Computed properties of Cr4GaSe8 (F-43m)

Cr4GaSe8 was modelled from Mo4GaSe8 (Imm2) by replacing Mo by Cr.

Structure relaxed by PBEsol in a DFT program. Also run on that structure: r2SCAN. Relaxed separately: the machine-learned potential SevenNet-l3i5.

Computing times, on virtual CPUs of a shared Intel Xeon (Granite Rapids) server
Method | k-points | One run
PBEsol | 6×6×6 | 3.1 min on 2 CPUs
r2SCAN | 6×6×6 | 3 min on 2 CPUs
SevenNet-l3i5 | n/a | under 1 s on 1 CPU
One run is the wall time to compute the 13-atom cell from scratch, at fixed geometry with those k-points, plus any analysis of its bands, orbitals and charges, which differs between methods.

The density of states is a broadened average over interpolated bands, and can be 20% or more from the value at the Fermi level itself. The orbitals' densities at the program's own Fermi level add up to more than the PBEsol density of states. Two such values in three are over 10% too low, and some by half. The spins were started parallel, and another order may lie lower.

Property | PBEsol | SevenNet-l3i5 | r2SCAN
Formation energy (eV/atom) | −0.516 | −0.576 | n/a
Spin moment per atom (μB) | 0.08 | n/a | 0.69
Volume per atom (Å³) | 18.05 | 21.83 | n/a
Bulk modulus (GPa) | n/a | 48 | n/a
Density of states within 0.4 eV of E_F (states/eV per atom) | 0.41 | n/a | 0.32

It has no band gap in PBEsol, and the states at the Fermi level are mainly Cr d. The hybrid HSE06 in a DFT program has no result, as its electronic state failed the program's own checks.

At 0 K, SevenNet-l3i5 finds no imaginary vibration at the zone centre.

The crystal is cubic (F-43m). Its primitive cell in POSCAR format:
Cr4GaSe8
1.0
-4.8952 3.4615 3.4615
-4.8952 -3.4615 -3.4615
4.8952 -3.4615 3.4615
Ga Se Cr
1 8 4
Direct
0.5008 0.5008 0
0.8678 0.1337 0.2659
0.8678 0.602 0.7341
0.3996 0.1337 0.2659
0.8678 0.1337 0.7341
0.3609 0.6406 0.2797
0.3609 0.0812 0.7203
0.9203 0.6406 0.2797
0.3609 0.6406 0.7203
0.1008 0.9007 0.7999
0.1008 0.3009 0.2001
0.7006 0.9007 0.7999
0.1008 0.9007 0.2001